Relaxed structures: Ca2Ga2O5

In Ca2Ga2O5, one O atom in 20 (6-fold site) was replaced by P, S or Se. All runs used one cell of 36 atoms, in which the atoms and the lattice relaxed.

Ca2Ga2O5 (Ima2), relaxed in HSE06:
{"group": "Ima2", "cell": {"a": 14.576, "b": 5.577, "c": 5.361}, "sites": [["Ca", "8c", 0.1071, 0.5287, 0.5023], ["Ga", "4a", 0, 0, 0.5148], ["Ga", "4b", 0.25, 0.0712, 0.4679], ["O", "4b", 0.25, 0.1243, 0.1188], ["O", "8c", 0.0141, 0.2459, 0.2635], ["O", "8c", 0.1413, 0.5701, 0.0457]]}

Ca2Ga2O5 (Ima2), relaxed in r2SCAN+D4:
{"group": "Ima2", "cell": {"a": 14.542, "b": 5.557, "c": 5.337}, "sites": [["Ca", "8c", 0.1071, 0.5275, 0.503], ["Ga", "4a", 0, 0, 0.5149], ["Ga", "4b", 0.25, 0.0705, 0.4678], ["O", "4b", 0.25, 0.1231, 0.1172], ["O", "8c", 0.0144, 0.2456, 0.2631], ["O", "8c", 0.1411, 0.5705, 0.0461]]}

P substituting for O (6-fold site) in Ca2Ga2O5 (Ima2), 1 in 20, spin-polarized, relaxed in HSE06:
36
Lattice="0.0788 5.8252 5.3068 -0.0889 -5.9208 5.4049 7.3656 -2.853 2.6963" pbc="T T T"
O 3.708 -2.107 2.063
O 2.023 0.48 2.491
Ga 3.572 -0.411 2.859
O 0.048 -1.26 4.079
O 3.639 -0.785 4.723
O 2.624 2.241 4.842
Ca 5.714 0.279 5.149
O 2.126 -3.305 5.156
O 5.246 -3.276 5.156
Ca 1.61 0.263 5.235
Ga 0.114 -2.961 5.325
Ga 7.244 -2.751 5.283
Ca 1.624 -5.521 5.43
Ca 5.657 -5.543 5.645
Ga 3.688 -2.43 5.587
O 7.117 -1.188 6.426
P 0.592 4.067 6.437
O 7.248 -6.977 6.491
O 0.1 -1.771 6.782
O 3.665 -2.226 7.452
O 2.075 0.321 7.69
O 5.096 0.394 7.658
Ca 5.883 2.803 7.844
O 5.054 -5.472 7.907
Ga 6.794 -0.343 8.028
Ga 0.021 -0.041 7.965
Ca 5.633 -3.345 8.163
Ga 3.607 -0.528 8.2
Ca 1.953 2.507 8.158
Ca 1.548 -3.096 8.285
O 7.03 -1.85 9.09
O 7.045 -7.377 9.167
O 0.356 -1.143 9.455
O 3.738 -0.784 10.077
O 5.402 -3.293 10.741
Ga 3.721 -2.522 10.899

P substituting for O (6-fold site) in Ca2Ga2O5 (Ima2), 1 in 20, spin-polarized, relaxed in PBEsol:
36
Lattice="0.0832 5.8125 5.2776 -0.0722 -5.9212 5.3895 7.3169 -2.8602 2.7028" pbc="T T T"
O 3.694 -2.125 2.088
O 2.036 0.502 2.458
Ga 3.572 -0.412 2.851
O 0.058 -1.27 4.066
O 3.632 -0.768 4.728
O 2.567 2.227 4.818
O 2.105 -3.304 5.145
O 5.211 -3.319 5.104
Ca 1.597 0.243 5.215
Ca 5.681 0.271 5.171
Ga 0.065 -2.959 5.309
Ga 7.196 -2.773 5.263
Ca 1.624 -5.502 5.403
Ca 5.641 -5.565 5.609
Ga 3.676 -2.436 5.564
O 7.07 -1.209 6.407
P 0.651 4.075 6.412
O 7.203 -7.009 6.481
O 0.121 -1.764 6.776
O 3.664 -2.249 7.441
O 5.081 0.413 7.63
O 2.07 0.312 7.659
Ca 5.841 2.765 7.835
O 5.095 -5.486 7.887
Ga 0.035 -0.056 7.938
Ga 6.795 -0.33 8.008
Ca 1.948 2.488 8.138
Ca 5.599 -3.342 8.163
Ca 1.556 -3.117 8.224
Ga 3.605 -0.54 8.176
O 6.998 -1.855 9.069
O 6.995 -7.384 9.152
O 0.364 -1.193 9.435
O 3.731 -0.785 10.06
O 5.365 -3.327 10.7
Ga 3.685 -2.533 10.87

P substituting for O (6-fold site) in Ca2Ga2O5 (Ima2), 1 in 20, spin-polarized, relaxed in r2SCAN:
36
Lattice="0.0869 5.8023 5.3026 -0.08 -5.9041 5.4077 7.3478 -2.8451 2.7093" pbc="T T T"
O 3.703 -2.098 2.069
O 2.029 0.486 2.483
Ga 3.576 -0.4 2.865
O 0.079 -1.29 4.07
O 3.64 -0.783 4.73
O 2.618 2.22 4.826
O 2.12 -3.295 5.184
O 5.242 -3.29 5.183
Ca 1.603 0.251 5.243
Ca 5.707 0.277 5.168
Ga 0.096 -2.947 5.331
Ga 7.234 -2.756 5.287
Ca 1.621 -5.505 5.412
Ca 5.655 -5.57 5.638
Ga 3.689 -2.427 5.597
P 0.613 4.052 6.444
O 7.236 -7 6.534
O 7.098 -1.218 6.456
O 0.122 -1.737 6.774
O 3.664 -2.219 7.463
O 2.074 0.327 7.694
O 5.09 0.415 7.653
Ca 5.88 2.802 7.839
O 5.085 -5.464 7.923
Ga 6.794 -0.322 8.033
Ga 0.033 -0.053 7.957
Ca 5.629 -3.315 8.149
Ga 3.609 -0.52 8.203
Ca 1.961 2.514 8.186
Ca 1.554 -3.098 8.26
O 7.004 -1.82 9.12
O 7.027 -7.337 9.207
O 0.362 -1.187 9.436
O 3.739 -0.781 10.081
O 5.397 -3.289 10.749
Ga 3.715 -2.524 10.901

P substituting for O (6-fold site) in Ca2Ga2O5 (Ima2), 1 in 20, spin-polarized, relaxed in r2SCAN+D4:
36
Lattice="0.0918 5.7818 5.2937 -0.0746 -5.8839 5.3992 7.3122 -2.8351 2.7122" pbc="T T T"
O 3.686 -2.092 2.074
O 2.027 0.488 2.464
Ga 3.568 -0.394 2.863
O 0.095 -1.295 4.056
O 3.63 -0.778 4.726
O 2.612 2.199 4.804
O 2.108 -3.28 5.188
O 5.221 -3.293 5.169
Ca 1.596 0.244 5.248
Ca 5.68 0.282 5.178
Ga 0.074 -2.937 5.326
Ga 7.208 -2.753 5.281
Ca 1.617 -5.48 5.399
Ca 5.637 -5.567 5.619
Ga 3.679 -2.421 5.591
P 0.636 4.038 6.425
O 7.2 -6.993 6.542
O 7.061 -1.227 6.457
O 0.131 -1.716 6.76
O 3.657 -2.209 7.453
O 5.071 0.427 7.646
O 2.068 0.335 7.686
Ca 5.854 2.791 7.837
O 5.088 -5.447 7.912
Ga 0.038 -0.054 7.947
Ga 6.775 -0.311 8.021
Ca 5.609 -3.295 8.139
Ca 1.554 -3.094 8.233
Ga 3.598 -0.514 8.196
Ca 1.954 2.517 8.194
O 6.963 -1.798 9.124
O 6.991 -7.305 9.21
O 0.368 -1.203 9.419
O 3.726 -0.778 10.07
O 5.376 -3.279 10.742
Ga 3.693 -2.518 10.89

S substituting for O (6-fold site) in Ca2Ga2O5 (Ima2), 1 in 20, relaxed in HSE06:
36
Lattice="0.0107 5.7818 5.5105 0.0001 -5.719 5.4444 7.2493 -2.8531 2.7291" pbc="T T T"
O 3.651 -2.1 2.042
O 2.046 0.516 2.561
Ga 3.565 -0.414 2.909
O 7.019 -1.456 3.913
O 0.136 -1.201 4.202
O 3.634 -0.732 4.789
O 2.156 2.376 5.064
O 5.207 -3.262 5.242
O 2.102 -3.2 5.255
Ca 1.593 -5.412 5.362
Ca 5.647 0.311 5.394
Ga 7.173 -2.711 5.454
Ca 1.588 0.203 5.485
Ca 5.653 -5.532 5.592
Ga 3.68 -2.377 5.679
O 6.926 -1.244 6.608
O 0.169 -1.547 6.847
S 0.53 4.147 6.879
O 3.656 -2.08 7.545
O 5.165 0.481 7.946
O 5.166 -5.33 7.96
O 2.079 0.405 7.969
Ga 7.243 -5.665 8.144
Ga 7.052 -0.11 8.065
Ca 5.733 2.78 8.108
Ca 5.638 -3.106 8.248
Ca 1.572 -2.961 8.249
Ga 3.651 -0.418 8.405
Ca 1.819 2.57 8.481
O 7.006 -1.604 9.325
O 0.169 -1.226 9.507
O 3.636 -0.67 10.283
O 5.192 -3.162 10.749
Ga 7.231 -2.809 10.831
Ga 3.564 -2.384 11.106
O 7.137 -1.251 12.161

S substituting for O (6-fold site) in Ca2Ga2O5 (Ima2), 1 in 20, relaxed in PBEsol:
36
Lattice="0.0083 5.7855 5.4936 0.0076 -5.7247 5.4298 7.2009 -2.8622 2.7253" pbc="T T T"
O 3.632 -2.125 2.049
O 2.046 0.54 2.505
Ga 3.544 -0.42 2.889
O 6.958 -1.471 3.899
O 0.151 -1.175 4.211
O 3.612 -0.721 4.78
O 2.077 2.371 5.035
O 5.172 -3.299 5.184
O 2.08 -3.205 5.257
Ca 1.59 -5.41 5.378
Ga 7.127 -2.724 5.446
Ca 5.597 0.315 5.418
Ca 5.623 -5.56 5.549
Ca 1.579 0.177 5.5
Ga 3.67 -2.381 5.659
O 6.857 -1.246 6.579
O 0.165 -1.558 6.85
S 0.558 4.147 6.888
O 3.639 -2.098 7.532
O 5.145 -5.327 7.902
O 2.077 0.415 7.912
O 5.154 0.49 7.926
Ga 7.089 -0.117 8.041
Ga 7.175 -5.676 8.124
Ca 5.692 2.76 8.111
Ca 5.597 -3.112 8.242
Ca 1.561 -2.973 8.183
Ga 3.642 -0.421 8.381
Ca 1.824 2.556 8.481
O 6.954 -1.616 9.308
O 0.195 -1.204 9.509
O 3.603 -0.67 10.267
O 5.132 -3.19 10.704
Ga 7.188 -2.81 10.816
Ga 3.511 -2.393 11.078
O 7.091 -1.257 12.124

S substituting for O (6-fold site) in Ca2Ga2O5 (Ima2), 1 in 20, relaxed in r2SCAN:
36
Lattice="0.0155 5.7715 5.5074 0.0025 -5.7065 5.4389 7.2379 -2.8454 2.7311" pbc="T T T"
O 3.644 -2.094 2.043
O 2.044 0.524 2.553
Ga 3.563 -0.404 2.905
O 7 -1.428 3.935
O 0.158 -1.219 4.192
O 3.629 -0.729 4.786
O 2.142 2.368 5.053
O 5.202 -3.267 5.233
Ca 1.597 -5.401 5.346
O 2.094 -3.191 5.275
Ca 5.641 0.301 5.393
Ga 7.173 -2.711 5.451
Ca 1.585 0.195 5.49
Ca 5.653 -5.547 5.566
Ga 3.681 -2.375 5.678
O 6.902 -1.273 6.628
O 0.175 -1.52 6.836
S 0.542 4.15 6.871
O 3.654 -2.073 7.544
O 5.163 0.494 7.94
O 5.169 -5.311 7.952
O 2.074 0.413 7.97
Ga 7.226 -5.646 8.143
Ga 7.069 -0.094 8.052
Ca 5.726 2.785 8.109
Ca 5.641 -3.077 8.229
Ca 1.571 -2.95 8.219
Ga 3.651 -0.408 8.399
Ca 1.822 2.585 8.493
O 6.987 -1.573 9.343
O 0.18 -1.247 9.494
O 3.634 -0.667 10.278
O 5.187 -3.156 10.75
Ga 7.223 -2.799 10.829
Ga 3.556 -2.383 11.1
O 7.132 -1.267 12.171

S substituting for O (6-fold site) in Ca2Ga2O5 (Ima2), 1 in 20, relaxed in r2SCAN+D4:
36
Lattice="0.0149 5.7576 5.4943 0.0065 -5.6937 5.427 7.2012 -2.8419 2.7275" pbc="T T T"
O 3.627 -2.097 2.043
O 2.043 0.534 2.545
Ga 3.55 -0.404 2.897
O 6.958 -1.411 3.944
O 0.171 -1.227 4.175
O 3.616 -0.725 4.776
O 2.094 2.364 5.041
O 5.176 -3.276 5.201
Ca 1.596 -5.379 5.33
O 2.081 -3.179 5.273
Ga 7.139 -2.711 5.443
Ca 5.613 0.298 5.404
Ca 5.633 -5.553 5.531
Ca 1.577 0.178 5.487
Ga 3.672 -2.372 5.663
O 6.847 -1.296 6.632
O 0.176 -1.501 6.813
S 0.559 4.155 6.854
O 3.639 -2.07 7.525
O 5.15 -5.295 7.917
O 5.152 0.492 7.931
Ga 7.081 -0.097 8.03
O 2.069 0.419 7.952
Ga 7.173 -5.634 8.126
Ca 5.697 2.768 8.108
Ca 5.618 -3.063 8.216
Ca 1.563 -2.945 8.174
Ga 3.641 -0.406 8.381
Ca 1.808 2.585 8.485
O 6.95 -1.555 9.343
O 0.187 -1.259 9.465
O 3.611 -0.673 10.257
O 5.146 -3.161 10.717
Ga 7.188 -2.796 10.81
Ga 3.523 -2.384 11.079
O 7.091 -1.284 12.157

Se substituting for O (6-fold site) in Ca2Ga2O5 (Ima2), 1 in 20, relaxed in HSE06 (doubtful: two programs disagree under PBEsol):
36
Lattice="0.1122 6.051 5.3964 -0.1297 -6.1568 5.5068 7.1563 -2.9247 2.742" pbc="T T T"
O 3.605 -2.179 2.062
O 1.955 0.438 2.544
Ga 3.485 -0.503 2.901
Ca 1.919 -3.427 3.125
O 6.898 -1.814 3.75
O 2.86 2.311 4.71
O 3.49 -0.871 4.778
O 5.032 -3.355 5.07
Ca 1.606 0.397 5.216
O 2.059 -3.567 5.391
Ca 5.382 0.496 5.392
Ga 6.953 -2.688 5.458
Ca 1.612 -5.85 5.66
Ga 3.54 -2.512 5.702
Ca 5.5 -5.514 5.763
O 6.907 -1.005 6.437
O 7 -7.069 6.58
Se 0.661 3.999 6.597
O 7.047 -3.876 6.875
O 3.596 -2.197 7.553
O 2.08 0.51 7.697
O 4.96 0.443 7.837
O 4.912 -5.771 8.023
Ca 5.759 2.735 7.972
Ga 6.571 -0.453 8.156
Ga 0.062 0.237 8.183
Ga 6.972 -6.35 8.317
Ga 3.452 -0.517 8.349
Ca 1.477 -3.065 8.404
Ca 5.435 -3.589 8.496
O 6.807 -1.962 9.188
O 0.552 -0.996 9.434
O 7.052 -5.076 9.596
O 3.683 -0.817 10.222
O 5.338 -3.319 11.035
Ga 3.645 -2.553 11.073

Se substituting for O (6-fold site) in Ca2Ga2O5 (Ima2), 1 in 20, relaxed in PBEsol (doubtful: two programs disagree under PBEsol):
36
Lattice="0.0795 5.9434 5.3681 -0.0875 -6.0677 5.5005 7.1731 -2.9271 2.7445" pbc="T T T"
O 3.62 -2.181 2.079
O 1.978 0.467 2.504
Ga 3.494 -0.491 2.898
O 6.911 -1.741 3.777
O 2.673 2.257 4.746
O 3.523 -0.854 4.782
O 5.06 -3.389 5.064
Ca 1.583 0.304 5.249
Ca 5.463 0.406 5.349
O 2.053 -3.493 5.362
Ga 6.982 -2.743 5.44
Ca 1.607 -5.754 5.599
Ga 3.584 -2.502 5.682
Ca 5.535 -5.555 5.76
O 6.912 -1.066 6.426
O 7.05 -7.065 6.587
Se 0.659 3.999 6.642
O -0.001 -1.99 6.848
O 7.095 -3.928 6.897
O 3.635 -2.247 7.549
O 2.067 0.404 7.693
O 4.984 0.427 7.8
Ca 5.741 2.7 7.936
O 4.987 -5.69 8.035
Ga 6.638 -0.429 8.126
Ga 0.05 0.102 8.114
Ga 7.096 -6.195 8.278
Ca 1.523 -3.129 8.344
Ga 3.501 -0.556 8.328
Ca 5.45 -3.526 8.449
Ca 2.011 2.513 8.461
O 6.842 -1.946 9.179
O 0.442 -1.084 9.459
O 3.676 -0.823 10.212
O 5.294 -3.355 10.942
Ga 3.608 -2.569 11.051

Se substituting for O (6-fold site) in Ca2Ga2O5 (Ima2), 1 in 20, relaxed in r2SCAN (doubtful: two programs disagree under PBEsol):
36
Lattice="0.1281 6.0089 5.3892 -0.1316 -6.125 5.5114 7.1366 -2.8987 2.7536" pbc="T T T"
O 3.594 -2.16 2.065
O 1.944 0.451 2.546
Ga 3.476 -0.487 2.908
Ca 1.921 -3.397 3.148
O 6.871 -1.762 3.781
O 2.897 2.269 4.68
O 3.476 -0.87 4.779
O 5.022 -3.353 5.072
Ca 1.591 0.39 5.223
O 2.043 -3.541 5.426
Ca 5.369 0.487 5.381
Ga 6.941 -2.684 5.469
Ca 1.597 -5.816 5.659
Ga 3.541 -2.499 5.712
Ca 5.483 -5.518 5.77
O 6.89 -1.004 6.453
O 6.992 -7.048 6.612
Se 0.688 3.966 6.594
O 7.037 -3.877 6.894
O 3.604 -2.188 7.56
O 2.074 0.504 7.676
O 4.942 0.469 7.834
O 4.906 -5.732 8.043
Ca 5.766 2.742 7.966
Ga 6.552 -0.429 8.161
Ga 0.081 0.197 8.164
Ga 6.978 -6.273 8.33
Ca 1.488 -3.083 8.381
Ga 3.446 -0.51 8.352
Ca 5.396 -3.551 8.511
O 6.774 -1.931 9.204
O 0.578 -1.026 9.431
O 7.053 -4.995 9.612
O 3.69 -0.81 10.224
O 5.339 -3.303 11.052
Ga 3.641 -2.55 11.076

Se substituting for O (6-fold site) in Ca2Ga2O5 (Ima2), 1 in 20, relaxed in r2SCAN+D4 (doubtful: the result may have an error that comes from the set-up or the analysis):
36
Lattice="0.1263 5.9557 5.3773 -0.1219 -6.0772 5.5062 7.1228 -2.8824 2.756" pbc="T T T"
O 3.585 -2.147 2.069
O 1.943 0.458 2.531
Ga 3.469 -0.475 2.907
Ca 1.918 -3.375 3.147
O 6.854 -1.72 3.797
O 2.864 2.238 4.677
O 3.478 -0.863 4.774
O 5.023 -3.349 5.075
Ca 1.581 0.364 5.233
O 2.038 -3.503 5.42
Ca 5.377 0.465 5.369
Ga 6.938 -2.689 5.464
Ca 1.587 -5.763 5.638
Ga 3.548 -2.485 5.706
Ca 5.479 -5.515 5.764
O 6.874 -1.017 6.454
O 6.991 -7.023 6.622
Se 0.696 3.945 6.594
O 7.043 -3.882 6.896
O 3.608 -2.187 7.552
O 2.066 0.479 7.664
O 4.934 0.473 7.823
O 4.913 -5.685 8.038
Ca 5.755 2.735 7.95
Ga 6.549 -0.415 8.149
Ga 0.085 0.152 8.136
Ga 6.991 -6.195 8.316
Ga 3.449 -0.512 8.343
Ca 1.497 -3.089 8.358
Ca 5.383 -3.515 8.494
O 6.757 -1.909 9.204
O 0.565 -1.053 9.426
O 7.067 -4.917 9.607
O 3.681 -0.807 10.213
O 5.321 -3.292 11.034
Ga 3.623 -2.544 11.066
